Magnetic moments of Mn3Fe4CdO12 (C2/m)

The starting structure is that of Mn7CdO12 (Im-3), with the Mn on one of its sites replaced by Fe.

Method
VASP relaxed the atoms and the lattice in PBE+U, with PBE PAW potentials (O, Mn_pv, Fe_pv, Cd), a 520 eV cutoff, Gaussian smearing of 0.05 eV, U = 3.9 eV on Mn d, U = 5.3 eV on Fe d and 4×4×4 k-points along the computed cell's own vectors. r2SCAN was run once at that geometry, with no U, from the same starting spins. The spins are collinear and spin–orbit coupling is left out, so no moment has an orbital part. An atom's moment is the part within a sphere round it, so the atoms' moments needn't add up to the cell's. In a test, such moments on V to Ni lay typically 0.2 to 0.4 μB from measured ordered moments. In a test, a search of spin orders like the one below ended with antiparallel spins for three in four known antiferromagnets, and with parallel ones for seven in eight ferromagnets.

Computing times, on virtual CPUs of a shared server
Method | k-points | Work | Runs | Total CPU time
PBE+U (VASP) | 4×4×4 | 1 cell of 20 atoms, relaxed | 8 | 1.8 h
r2SCAN (VASP) | 4×4×4 | 1 cell of 20 atoms, fixed geometry | 1 | 51 min
A total includes any relaxation, mostly from another method's geometry, and further runs for band edges, spin states, other properties or references, whose cells and meshes can differ.

The relaxed crystal lies within 0.1 Å of the higher symmetry Immm. In a test of crystals so near a higher symmetry, about one in twenty had stopped over 1 meV per atom short of its minimum. In a metal, r2SCAN tends to overstate moments. The PBE+U formation energy is against the pure elements, each relaxed by the same method but with no U on Mn or Fe. It includes the fitted corrections of Wang et al. (2021) that the Materials Project uses: −0.687 eV for each O, −1.668 eV for each Mn and −2.256 eV for each Fe. In a test on known compounds, such values lay typically 0.05 eV per atom from measured enthalpies, and over 0.18 in one case of ten. It doesn't show whether the crystal is stable against other compounds.

Structure
The crystal is monoclinic, C2/m (No. 12), with a = 10.646 Å, b = 7.457 Å, c = 7.528 Å, β = 134.9°. These and the sites are of the conventional cell, and the computed one has 20 atoms.

Element | Site | Position | Spin moment in PBE+U (μB) | Spin moment in r2SCAN (μB)
O | 4i | 0.8245, 0, 0.1349 | 0.02 | 0.08
O | 4i | 0.1775, 0, 0.4925 | −0.12 | −0.13
O | 8j | 0.3118, 0.1769, 0.3118 | 0.06 | 0.05
O | 8j | 0.4985, 0.1892, 0.1750 | −0.06 | −0.04
Mn | 2b | 0, 1/2, 0 | 3.89 | 3.76
Mn | 2c | 0, 0, 1/2 | 3.87 | 3.72
Mn | 2d | 0, 1/2, 1/2 | −3.89 | −3.75
Fe | 4e | 1/4, 1/4, 0 | 4.17 | 3.87
Fe | 4f | 1/4, 1/4, 1/2 | −4.22 | −3.96
Cd | 2a | 0, 0, 0 | 0.01 | 0.01

Results
Property | Method and value
Net spin moment of the 20-atom cell | PBE+U gives 3.75 μB, r2SCAN gives 3.65 μB
Formation energy | PBE+U gives −1.696 eV/atom
Volume | PBE+U gives 10.59 Å³ per atom

In PBE+U the state given has antiparallel spins that don't cancel, and no gap or one of under 0.1 eV. Its spins started with sizes of 5 μB on Mn and 5 μB on Fe. The crystal was first relaxed from a start with parallel spins, and two other patterns of signs were then tried at that geometry. The lower lay 26 meV per atom of Fe or Mn below the first state, so it was relaxed in its turn and is the one given. The first had parallel spins, with a net moment of 31.00 μB for this cell. An order that wasn't tried may lie lower. The relaxation kept the symmetry of the atoms and their starting spins. Any distortions of under 0.02 Å were then averaged out. The crystal started in the space group Im-3 and ended in C2/m. That change may belong to this one state at 0 K, and need not be seen in a sample.